Relaxed structures: Mo2RuCu

In Mo2RuCu, every Ru atom was replaced by Rh, Ir or Pt. Each began in the structure of Mo2RuCu, and the atoms and the lattice relaxed within its symmetry.

Mo2RhCu (P4mm), unstable to distortion according to a learned potential, relaxed in PBEsol:
{"group": "P4mm", "cell": {"a": 3.168, "c": 5.587}, "sites": [["Cu", "1b", 0.5, 0.5, 0.1217], ["Mo", "1a", 0, 0, 0.3656], ["Mo", "1b", 0.5, 0.5, 0.6199], ["Rh", "1a", 0, 0, 0.8927]]}

Mo2IrCu (P4mm), unstable to distortion according to a learned potential, relaxed in PBEsol:
{"group": "P4mm", "cell": {"a": 3.181, "c": 5.597}, "sites": [["Cu", "1b", 0.5, 0.5, 0.1223], ["Ir", "1a", 0, 0, 0.8917], ["Mo", "1a", 0, 0, 0.3631], ["Mo", "1b", 0.5, 0.5, 0.6229]]}

Mo2PtCu (P4mm), unstable to distortion according to a learned potential, relaxed in PBEsol:
{"group": "P4mm", "cell": {"a": 3.209, "c": 5.602}, "sites": [["Cu", "1b", 0.5, 0.5, 0.1207], ["Mo", "1a", 0, 0, 0.37], ["Mo", "1b", 0.5, 0.5, 0.6136], ["Pt", "1a", 0, 0, 0.8957]]}
